Crystal record: MgMnPd4Au2N2 (I4/mmm)

This crystal was derived from MgNi2AuN (P4/mmm) by replacing 50% of the Mg by Mn in an ordered pattern, then replacing Ni by Pd.

We optimised the atoms and lattice with plane-wave r2SCAN, keeping the symmetry. For comparison we relaxed it with the hybrid HSE06 and PBEsol.

Computing times, on virtual CPUs of a shared AMD EPYC server
Method | k-points | One run
r2SCAN | 8×8×8 | 2.2 min on 1 CPU
PBEsol | 8×8×8 | 87 s on 1 CPU
r2SCAN (second run) | 8×8×8 | 54 s on 2 CPUs
HISS | 8×8×8 | 55 s on 16 CPUs
HSE06 | 8×8×8 | 50 s on 16 CPUs
PBEsol+DMFT (w2dynamics) | 8×8×8 | not given
One run is the wall time to compute the 10-atom cell from scratch, at fixed geometry with those k-points, plus any analysis of its bands, orbitals and charges, which differs between methods. DMFT's k-points and times are for primitive cells, which can have fewer atoms, and one run covers its bands and all the iterations of its loop.

r2SCAN tends to overstate a metal's moments. The formation energy's elemental references include antiferromagnetic fcc Mn. HSE06 tends to make a metal's bands too wide and its moments too large, so a GGA is often nearer to measurement. The density of states is a broadened average over interpolated bands, and can be 20% or more from the value at the Fermi level itself. Bulk MgMnPd4Au2N2 was computed with parallel spins. At its relaxed geometry under PBEsol, the lower of two antiparallel starts ends about 60 meV per magnetic atom lower, so the moment, gap and stability given are not the ground state's.

The crystal is tetragonal (I4/mmm). Its primitive cell in fractional coordinates:
a, b, c = 5.914, 5.914, 5.778 Å; α, β, γ = 120.78°, 120.78°, 90°
N 0.2377 0.2377 0.4754
N 0.7623 0.7623 0.5246
Mn 0 0 0
Mg 0.5 0.5 0
Pd 0.5 0 0.5
Pd 0 0.5 0.5
Pd 0 0 0.5
Pd 0.5 0.5 0.5
Au 0 0.5 0
Au 0.5 0 0

Formation energy (eV/atom): r2SCAN gives −0.213, HSE06 gives −0.221, PBEsol gives −0.165
Spin moment per atom (μB): r2SCAN gives 0.37, HSE06 gives 0.40, PBEsol gives 0.34
Volume per atom (Å³): r2SCAN gives 13.94, HSE06 gives 13.91, PBEsol gives 13.55
Bulk modulus (GPa): PBEsol gives 179
Density of states at E_F (states/eV per atom): r2SCAN gives 0.33, HSE06 gives 0.21, PBEsol gives 0.35

It has no band gap in r2SCAN. It has none in HISS or HSE06 either. Dynamical mean-field theory (PBEsol+DMFT in w2dynamics; U = 6.8 eV and J = 0.76 eV on Mn d; U = 5.2 eV and J = 0.7 eV on Pd d; a static U of 6 eV on N p) describes the paramagnet at 600 K. Such results depend on U and J, and some true Mott insulators stay metals. The paramagnet is a metal whose carriers scatter off the localised d electrons of Mn, so no mass enhancement is given. It has unscreened d moments of up to 3.7 μB.

At 0 K, r2SCAN finds no imaginary vibration at the zone centre.